Relaxed structures: InS

Sheets with different numbers of (0001) layers were taken from layered InS, stacked as in the bulk. Each sheet stands free in vacuum, and its atoms and in-plane lattice relaxed.

A sheet of InS (P63/mmc), 1 layer, relaxed in PBE+D3(BJ) (Quantum ESPRESSO):
4
Lattice="3.8755 0 0 -1.9378 3.3563 0 0 0 18.1537" pbc="T T F"
S 1.938 1.119 6.478
In 0 2.238 7.675
In 0 2.238 10.478
S 1.938 1.119 11.676

A sheet of InS (P63/mmc), 2 layers, relaxed in PBE+D3(BJ) (Quantum ESPRESSO):
8
Lattice="3.8792 0 0 -1.9396 3.3595 0 0 0 26.2145" pbc="T T F"
S 1.94 1.12 6.457
In 0 2.24 7.652
In 0 2.24 10.454
S 1.94 1.12 11.641
S 0 2.24 14.573
In 1.94 1.12 15.761
In 1.94 1.12 18.563
S 0 2.24 19.758

A sheet of InS (P63/mmc), 3 layers, relaxed in PBE+D3(BJ) (Quantum ESPRESSO):
12
Lattice="3.8812 0 0 -1.9406 3.3612 0 0 0 34.2753" pbc="T T F"
S 1.941 1.12 6.458
In 0 2.241 7.652
In 0 2.241 10.453
S 1.941 1.12 11.638
S 0 2.241 14.554
In 1.941 1.12 15.739
In 1.941 1.12 18.537
S 0 2.241 19.722
S 1.941 1.12 22.637
In 0 2.241 23.823
In 0 2.241 26.623
S 1.941 1.12 27.817
